Relaxed structures: Ba2ZrSnO6

In Ba2ZrSnO6 at 6 GPa, every Zr atom was replaced by Hf or Pb. Each began in the structure of Ba2ZrSnO6, and the atoms and the lattice relaxed at 6 GPa within its symmetry.

Ba2ZrSnO6 (Fm-3m), at 6 GPa, relaxed in PBEsol (VASP):
{"group": "Fm-3m", "cell": {"a": 8.223}, "sites": [["Ba", "8c", 0.25, 0.25, 0.25], ["O", "24e", 0, 0, 0.2508], ["Sn", "4b", 0, 0, 0.5], ["Zr", "4a", 0, 0, 0]]}

Ba2PbSnO6 (Fm-3m), at 6 GPa, relaxed in PBEsol (VASP):
{"group": "Fm-3m", "cell": {"a": 8.31}, "sites": [["Ba", "8c", 0.25, 0.25, 0.25], ["O", "24e", 0, 0, 0.2553], ["Pb", "4a", 0, 0, 0], ["Sn", "4b", 0, 0, 0.5]]}
